Relaxed structures: PdCuSn

In PdCuSn, a fraction x of the Pd atoms was replaced by Au. Every composition used one cell of 12 atoms with 4 of these sites, and the atoms and the lattice relaxed.

PdCuSn (P4/nmm), relaxed in r2SCAN (VASP):
{"group": "P4/nmm", "origin": 2, "cell": {"a": 3.932, "c": 6.512}, "sites": [["Cu", "2a", 0.25, 0.75, 0], ["Pd", "2c", 0.25, 0.25, 0.7242], ["Sn", "2c", 0.25, 0.25, 0.3062]]}

PdCuSn (P4/nmm), relaxed in PBEsol (GPAW):
{"group": "P4/nmm", "origin": 2, "cell": {"a": 3.87, "c": 6.579}, "sites": [["Cu", "2a", 0.25, 0.75, 0], ["Pd", "2c", 0.25, 0.25, 0.7248], ["Sn", "2c", 0.25, 0.25, 0.3127]]}

Pd3AuCu4Sn4 (I4mm), relaxed in PBEsol (GPAW):
{"group": "I4mm", "cell": {"a": 5.531, "c": 13.161}, "sites": [["Au", "2a", 0, 0, 0.8803], ["Cu", "8c", 0.2416, 0.2416, 0.2491], ["Pd", "2a", 0, 0, 0.3913], ["Pd", "4b", 0, 0.5, 0.113], ["Sn", "2a", 0, 0, 0.0935], ["Sn", "2a", 0, 0, 0.5969], ["Sn", "4b", 0, 0.5, 0.4079]]}

PdAuCu2Sn2 (Imma), relaxed in PBEsol (GPAW):
{"group": "Imma", "cell": {"a": 5.612, "b": 5.613, "c": 13.046}, "sites": [["Au", "4e", 0, 0.25, 0.8804], ["Cu", "8g", 0.25, 0.0169, 0.25], ["Pd", "4e", 0, 0.25, 0.3913], ["Sn", "4e", 0, 0.25, 0.0936], ["Sn", "4e", 0, 0.25, 0.5975]]}

PdAu3Cu4Sn4 (I4mm), relaxed in PBEsol (GPAW):
{"group": "I4mm", "cell": {"a": 5.678, "c": 13.003}, "sites": [["Au", "2a", 0, 0, 0.6212], ["Au", "4b", 0, 0.5, 0.3852], ["Cu", "8c", 0.2394, 0.2394, 0.2488], ["Pd", "2a", 0, 0, 0.1083], ["Sn", "2a", 0, 0, 0.4073], ["Sn", "2a", 0, 0, 0.9016], ["Sn", "4b", 0, 0.5, 0.098]]}

AuCuSn (P4/nmm), relaxed in r2SCAN (VASP):
{"group": "P4/nmm", "origin": 2, "cell": {"a": 4.103, "c": 6.477}, "sites": [["Au", "2c", 0.25, 0.25, 0.7323], ["Cu", "2a", 0.25, 0.75, 0], ["Sn", "2c", 0.25, 0.25, 0.3021]]}

AuCuSn (P4/nmm), relaxed in PBEsol (GPAW):
{"group": "P4/nmm", "origin": 2, "cell": {"a": 4.073, "c": 6.457}, "sites": [["Au", "2c", 0.25, 0.25, 0.7309], ["Cu", "2a", 0.25, 0.75, 0], ["Sn", "2c", 0.25, 0.25, 0.303]]}
